Relaxed structures: Sc2NiIn

In Sc2NiIn, every In atom was replaced by Al, Zn or Tl. Each began in the structure of Sc2NiIn, and the atoms and the lattice relaxed within its symmetry.

Sc2NiIn (P4/mmm), relaxed in r2SCAN (our DFT code):
{"group": "P4/mmm", "cell": {"a": 3.233, "c": 7.25}, "sites": [["In", "1d", 0.5, 0.5, 0.5], ["Ni", "1c", 0.5, 0.5, 0], ["Sc", "2g", 0, 0, 0.2088]]}

Sc2NiIn (P4/mmm), relaxed in AM05 (VASP):
{"group": "P4/mmm", "cell": {"a": 3.208, "c": 7.193}, "sites": [["In", "1d", 0.5, 0.5, 0.5], ["Ni", "1c", 0.5, 0.5, 0], ["Sc", "2g", 0, 0, 0.2093]]}

Sc2NiIn (P4/mmm), relaxed in MS0 (VASP):
{"group": "P4/mmm", "cell": {"a": 3.242, "c": 7.233}, "sites": [["In", "1d", 0.5, 0.5, 0.5], ["Ni", "1c", 0.5, 0.5, 0], ["Sc", "2g", 0, 0, 0.2105]]}

Sc2NiIn (P4/mmm), relaxed in HSE06 (our DFT code):
{"group": "P4/mmm", "cell": {"a": 3.215, "c": 7.408}, "sites": [["In", "1d", 0.5, 0.5, 0.5], ["Ni", "1c", 0.5, 0.5, 0], ["Sc", "2g", 0, 0, 0.2037]]}

Sc2NiIn (P4/mmm), relaxed in LDA (CP2K):
{"group": "P4/mmm", "cell": {"a": 3.152, "c": 7.104}, "sites": [["In", "1d", 0.5, 0.5, 0.5], ["Ni", "1c", 0.5, 0.5, 0], ["Sc", "2g", 0, 0, 0.208]]}

Sc2NiAl (P4/mmm), relaxed in AM05 (VASP):
{"group": "P4/mmm", "cell": {"a": 3.211, "c": 6.646}, "sites": [["Al", "1d", 0.5, 0.5, 0.5], ["Ni", "1c", 0.5, 0.5, 0], ["Sc", "2g", 0, 0, 0.2253]]}

Sc2NiAl (P4/mmm), relaxed in MS0 (VASP):
{"group": "P4/mmm", "cell": {"a": 3.251, "c": 6.642}, "sites": [["Al", "1d", 0.5, 0.5, 0.5], ["Ni", "1c", 0.5, 0.5, 0], ["Sc", "2g", 0, 0, 0.2271]]}

Sc2NiAl (P4/mmm), relaxed in HSE06 (our DFT code):
{"group": "P4/mmm", "cell": {"a": 3.23, "c": 6.753}, "sites": [["Al", "1d", 0.5, 0.5, 0.5], ["Ni", "1c", 0.5, 0.5, 0], ["Sc", "2g", 0, 0, 0.2238]]}

Sc2NiAl (P4/mmm), relaxed in LDA (CP2K):
{"group": "P4/mmm", "cell": {"a": 3.128, "c": 6.688}, "sites": [["Al", "1d", 0.5, 0.5, 0.5], ["Ni", "1c", 0.5, 0.5, 0], ["Sc", "2g", 0, 0, 0.2216]]}

Sc2NiZn (P4/mmm), relaxed in AM05 (VASP):
{"group": "P4/mmm", "cell": {"a": 3.188, "c": 6.564}, "sites": [["Ni", "1c", 0.5, 0.5, 0], ["Sc", "2g", 0, 0, 0.2315], ["Zn", "1d", 0.5, 0.5, 0.5]]}

Sc2NiZn (P4/mmm), relaxed in MS0 (VASP):
{"group": "P4/mmm", "cell": {"a": 3.22, "c": 6.632}, "sites": [["Ni", "1c", 0.5, 0.5, 0], ["Sc", "2g", 0, 0, 0.2308], ["Zn", "1d", 0.5, 0.5, 0.5]]}

Sc2NiZn (P4/mmm), relaxed in HSE06 (our DFT code):
{"group": "P4/mmm", "cell": {"a": 3.24, "c": 6.572}, "sites": [["Ni", "1c", 0.5, 0.5, 0], ["Sc", "2g", 0, 0, 0.2315], ["Zn", "1d", 0.5, 0.5, 0.5]]}

Sc2NiZn (P4/mmm), relaxed in LDA (CP2K):
{"group": "P4/mmm", "cell": {"a": 3.13, "c": 6.478}, "sites": [["Ni", "1c", 0.5, 0.5, 0], ["Sc", "2g", 0, 0, 0.2306], ["Zn", "1d", 0.5, 0.5, 0.5]]}

Sc2NiTl (P4/mmm), relaxed in PBEsol (our DFT code):
{"group": "P4/mmm", "cell": {"a": 3.232, "c": 7.172}, "sites": [["Ni", "1c", 0.5, 0.5, 0], ["Sc", "2g", 0, 0, 0.2089], ["Tl", "1d", 0.5, 0.5, 0.5]]}

Sc2NiTl (P4/mmm), relaxed in AM05 (VASP):
{"group": "P4/mmm", "cell": {"a": 3.237, "c": 7.18}, "sites": [["Ni", "1c", 0.5, 0.5, 0], ["Sc", "2g", 0, 0, 0.2091], ["Tl", "1d", 0.5, 0.5, 0.5]]}

Sc2NiTl (P4/mmm), relaxed in MS0 (VASP):
{"group": "P4/mmm", "cell": {"a": 3.266, "c": 7.202}, "sites": [["Ni", "1c", 0.5, 0.5, 0], ["Sc", "2g", 0, 0, 0.2117], ["Tl", "1d", 0.5, 0.5, 0.5]]}

Sc2NiTl (P4/mmm), relaxed in HSE06 (our DFT code):
{"group": "P4/mmm", "cell": {"a": 3.248, "c": 7.348}, "sites": [["Ni", "1c", 0.5, 0.5, 0], ["Sc", "2g", 0, 0, 0.2049], ["Tl", "1d", 0.5, 0.5, 0.5]]}

Sc2NiTl (P4/mmm), relaxed in LDA (CP2K):
{"group": "P4/mmm", "cell": {"a": 3.182, "c": 7.101}, "sites": [["Ni", "1c", 0.5, 0.5, 0], ["Sc", "2g", 0, 0, 0.2072], ["Tl", "1d", 0.5, 0.5, 0.5]]}

Sc2NiAl (P4/mmm), held on the lattice of Sc2NiIn, relaxed in r2SCAN (our DFT code):
{"group": "P4/mmm", "cell": {"a": 3.233, "c": 7.25}, "sites": [["Al", "1d", 0.5, 0.5, 0.5], ["Ni", "1c", 0.5, 0.5, 0], ["Sc", "2g", 0, 0, 0.2163]]}

Sc2NiAl (P4/mmm), held on the lattice of Sc2NiIn, relaxed in PBEsol (our DFT code):
{"group": "P4/mmm", "cell": {"a": 3.204, "c": 7.184}, "sites": [["Al", "1d", 0.5, 0.5, 0.5], ["Ni", "1c", 0.5, 0.5, 0], ["Sc", "2g", 0, 0, 0.2164]]}

Sc2NiAl (P4/mmm), held on the lattice of Sc2NiIn, relaxed in AM05 (VASP):
{"group": "P4/mmm", "cell": {"a": 3.209, "c": 7.191}, "sites": [["Al", "1d", 0.5, 0.5, 0.5], ["Ni", "1c", 0.5, 0.5, 0], ["Sc", "2g", 0, 0, 0.2171]]}

Sc2NiAl (P4/mmm), held on the lattice of Sc2NiIn, relaxed in MS0 (VASP):
{"group": "P4/mmm", "cell": {"a": 3.242, "c": 7.23}, "sites": [["Al", "1d", 0.5, 0.5, 0.5], ["Ni", "1c", 0.5, 0.5, 0], ["Sc", "2g", 0, 0, 0.2164]]}

Sc2NiAl (P4/mmm), held on the lattice of Sc2NiIn, relaxed in HSE06 (our DFT code):
{"group": "P4/mmm", "cell": {"a": 3.215, "c": 7.408}, "sites": [["Al", "1d", 0.5, 0.5, 0.5], ["Ni", "1c", 0.5, 0.5, 0], ["Sc", "2g", 0, 0, 0.2108]]}

Sc2NiAl (P4/mmm), held on the lattice of Sc2NiIn, relaxed in LDA (CP2K):
{"group": "P4/mmm", "cell": {"a": 3.152, "c": 7.104}, "sites": [["Al", "1d", 0.5, 0.5, 0.5], ["Ni", "1c", 0.5, 0.5, 0], ["Sc", "2g", 0, 0, 0.2155]]}
